Relaxed structures: Ga2TeSe

Sheets with different numbers of layers were taken from layered Ga2TeSe, stacked as in the bulk. Each sheet stands free in vacuum, and its atoms and in-plane lattice relaxed.

Ga2TeSe (Cm), relaxed in PBE+D3(BJ) (GPAW):
{"group": "Cm", "cell": {"a": 16.91, "b": 3.954, "c": 10.07, "beta": 103.69}, "sites": [["Ga", "2a", 0.061, 0.5, 0.0905], ["Ga", "2a", 0.1418, 0, 0.4375], ["Ga", "2a", 0.2375, 0, 0.291], ["Ga", "2a", 0.2602, 0.5, 0.6993], ["Ga", "2a", 0.3644, 0.5, 0.5672], ["Ga", "2a", 0.4314, 0, 0.9171], ["Se", "2a", 0.1476, 0, 0.0564], ["Se", "2a", 0.1667, 0, 0.689], ["Se", "2a", 0.342, 0.5, 0.9393], ["Te", "2a", 0.0378, 0.5, 0.346], ["Te", "2a", 0.343, 0.5, 0.2975], ["Te", "2a", 0.4665, 0, 0.6692]]}

A sheet of Ga2TeSe (Cm), 1 layer, relaxed in PBE+D3(BJ) (GPAW):
12
Lattice="11.6216 -0.0069 0 -0.6677 3.8895 0 0 0 18.3457" pbc="T T F"
Te 4.719 2.812 6.481
Te 8.71 1.495 7.337
Se 1.687 0.29 7.612
Ga 4.107 0.705 7.986
Ga 6.787 3.167 8.11
Ga 0.837 2.146 9.103
Ga 10.107 1.735 9.639
Ga 4.229 0.726 10.425
Ga 6.782 3.166 10.557
Se 9.17 3.576 11.09
Te 2.362 2.407 11.311
Se 6.227 1.069 11.836

A sheet of Ga2TeSe (Cm), 2 layers, relaxed in PBE+D3(BJ) (GPAW):
24
Lattice="11.6377 -0.0068 0 -0.6686 3.8946 0 0 0 25.5296" pbc="T T F"
Te 4.74 2.818 6.426
Te 8.72 1.497 7.321
Se 1.692 0.291 7.555
Ga 4.118 0.707 7.921
Ga 6.791 3.171 8.083
Ga 0.841 2.149 9.043
Ga 10.129 1.739 9.616
Ga 4.279 0.735 10.357
Ga 6.786 3.17 10.532
Se 9.172 3.579 11.062
Te 2.402 2.417 11.215
Se 6.242 1.072 11.81
Te 0.672 0.115 13.733
Te 4.014 2.694 14.587
Se 8.603 1.477 14.812
Ga 11.018 1.891 15.22
Ga 2.75 0.472 15.34
Ga 7.754 3.336 16.307
Ga 5.411 2.934 16.886
Ga 11.147 1.914 17.655
Ga 2.753 0.473 17.786
Se 5.141 0.883 18.335
Te 9.272 3.597 18.524
Se 1.516 2.265 19.055
